Tetragonal AgRh2Ni from first principles

AgRh2Ni was derived from MgRh2Ni (I-4m2) by replacing Mg by Ag.

The DFT code relaxed the cell in r2SCAN, with the DFT code's soft PAW datasets, plane waves to 500 eV, Gaussian smearing of 0.1 eV. A copy was also relaxed with the hybrid HSE06.

Computing times, on virtual CPUs of a shared AMD EPYC server
Method | k-points | One run
r2SCAN | 15×15×15 | 1.7 min on 1 CPU
HSE06 | 12×12×12 | 37 s on 12 CPUs
One run is the wall time to compute the 4-atom cell from scratch, at fixed geometry with those k-points, plus any analysis of its bands, orbitals and charges, which differs between methods.

The properties listed below are for a state with no moment on Ni. The plasma energy is the unscreened one, from the bands' slopes on the Fermi surface, which was sampled on a fine grid of its own, and not on the k-mesh. It is not the plasmon's energy, which is shifted by transitions between bands. Among metals that have been measured, Drude fits to optical data mostly come within 10% of such values for simple and noble metals. They are up to about 40% lower for transition metals and their compounds, and lower still for strongly correlated ones. The mean over directions is a root mean square, and can be far from the value in any one direction: here the values in the basal plane and along c differ by a factor of up to 1.7. The resistivity is only the part that phonons cause in a perfect, ordered crystal, by the Boltzmann equation with harmonic phonons and no thermal expansion. In tests, half of 74 compounds measured 1.1 to 2 times r2SCAN's value, or 1.2 to 2.1 times PBEsol's, in part from their defects. A quarter measured more, carbides often several times as much, and a few about a third less than was computed. The mean over directions is the inverse of the mean conductivity, and is near a polycrystal's value. HSE06 tends to make a metal's bands too wide and its moments too large, so a GGA is often nearer to measurement.

The crystal is tetragonal (I-4m2). Its primitive cell in POSCAR format:
AgRh2Ni
1.0
-1.9088 1.9088 3.7756
1.9088 -1.9088 3.7756
1.9088 1.9088 -3.7756
Ag Ni Rh
1 1 2
Direct
0 0 0
0.25 0.75 0.5
0.5 0.5 0
0.75 0.25 0.5

At 0 K, r2SCAN finds no imaginary vibration in a supercell of 500 atoms. In r2SCAN it is unstable against its elements.

Method | Formation energy (eV/atom) | Volume per atom (Å³) | Resistivity from phonons at 300 K (mean over directions), in μΩ cm | Drude plasma energy (mean over directions), in eV
r2SCAN | 0.275 | 13.76 | 18.9 | 4.35
HSE06 | 0.326 | 13.70 | n/a | n/a

It has no band gap in r2SCAN, and the states at the Fermi level are mainly Rh d and Ni d. It has none in HSE06 either. The machine-learned potential SevenNet-0 has no result, as it relaxes the parent to another structure.